Relaxed structures: CaF2

In CaF2, one F atom in 32 was replaced by O, S or Cl. All runs used one cell of 48 atoms, in which the atoms and the lattice relaxed.

O substituting for F in CaF2 (Fm-3m), 1 in 32, spin-polarized, relaxed in r2SCAN:
{"group": "I-43m", "cell": {"a": 10.89}, "sites": [["Ca", "8c", 0.1263, 0.1263, 0.8737], ["Ca", "24g", 0.1249, 0.1249, 0.375], ["F", "6b", 0, 0, 0.5], ["F", "8c", 0.2492, 0.2492, 0.2492], ["F", "12d", 0, 0.25, 0.5], ["F", "12e", 0, 0, 0.2509], ["F", "24g", 0.0004, 0.2503, 0.7497], ["O", "2a", 0, 0, 0]]}

O substituting for F in CaF2 (Fm-3m), 1 in 32, spin-polarized, relaxed in r2SCAN+rVV10:
{"group": "I-43m", "cell": {"a": 10.846}, "sites": [["Ca", "8c", 0.1263, 0.1263, 0.8737], ["Ca", "24g", 0.1248, 0.1248, 0.375], ["F", "6b", 0, 0, 0.5], ["F", "8c", 0.2492, 0.2492, 0.2492], ["F", "12d", 0, 0.25, 0.5], ["F", "12e", 0, 0, 0.2509], ["F", "24g", 0.0004, 0.2503, 0.7497], ["O", "2a", 0, 0, 0]]}

S substituting for F in CaF2 (Fm-3m), 1 in 32, spin-polarized, relaxed in r2SCAN:
{"group": "I-43m", "cell": {"a": 11.002}, "sites": [["Ca", "8c", 0.1385, 0.1385, 0.8615], ["Ca", "24g", 0.1224, 0.1224, 0.375], ["F", "6b", 0, 0, 0.5], ["F", "8c", 0.2417, 0.2417, 0.2417], ["F", "12d", 0, 0.25, 0.5], ["F", "12e", 0, 0, 0.2599], ["F", "24g", 0.0054, 0.2525, 0.7475], ["S", "2a", 0, 0, 0]]}

S substituting for F in CaF2 (Fm-3m), 1 in 32, spin-polarized, relaxed in r2SCAN+rVV10:
{"group": "I-43m", "cell": {"a": 10.956}, "sites": [["Ca", "8c", 0.1385, 0.1385, 0.8615], ["Ca", "24g", 0.1224, 0.1224, 0.3749], ["F", "6b", 0, 0, 0.5], ["F", "8c", 0.2416, 0.2416, 0.2416], ["F", "12d", 0, 0.25, 0.5], ["F", "12e", 0, 0, 0.2595], ["F", "24g", 0.0051, 0.2525, 0.7475], ["S", "2a", 0, 0, 0]]}

Cl substituting for F in CaF2 (Fm-3m), 1 in 32, relaxed in r2SCAN:
{"group": "I-43m", "cell": {"a": 10.984}, "sites": [["Ca", "8c", 0.1368, 0.1368, 0.8632], ["Ca", "24g", 0.1226, 0.1226, 0.375], ["Cl", "2a", 0, 0, 0], ["F", "6b", 0, 0, 0.5], ["F", "8c", 0.2429, 0.2429, 0.2429], ["F", "12d", 0, 0.25, 0.5], ["F", "12e", 0, 0, 0.2589], ["F", "24g", 0.0046, 0.252, 0.748]]}

Cl substituting for F in CaF2 (Fm-3m), 1 in 32, relaxed in PBEsol:
{"group": "I-43m", "cell": {"a": 10.943}, "sites": [["Ca", "8c", 0.1368, 0.1368, 0.8632], ["Ca", "24g", 0.1225, 0.1225, 0.3749], ["Cl", "2a", 0, 0, 0], ["F", "6b", 0, 0, 0.5], ["F", "8c", 0.2428, 0.2428, 0.2428], ["F", "12d", 0, 0.25, 0.5], ["F", "12e", 0, 0, 0.2586], ["F", "24g", 0.0049, 0.252, 0.748]]}

Cl substituting for F in CaF2 (Fm-3m), 1 in 32, relaxed in r2SCAN+rVV10:
{"group": "I-43m", "cell": {"a": 10.938}, "sites": [["Ca", "8c", 0.1368, 0.1368, 0.8632], ["Ca", "24g", 0.1226, 0.1226, 0.375], ["Cl", "2a", 0, 0, 0], ["F", "6b", 0, 0, 0.5], ["F", "8c", 0.2429, 0.2429, 0.2429], ["F", "12d", 0, 0.25, 0.5], ["F", "12e", 0, 0, 0.2585], ["F", "24g", 0.0044, 0.252, 0.748]]}
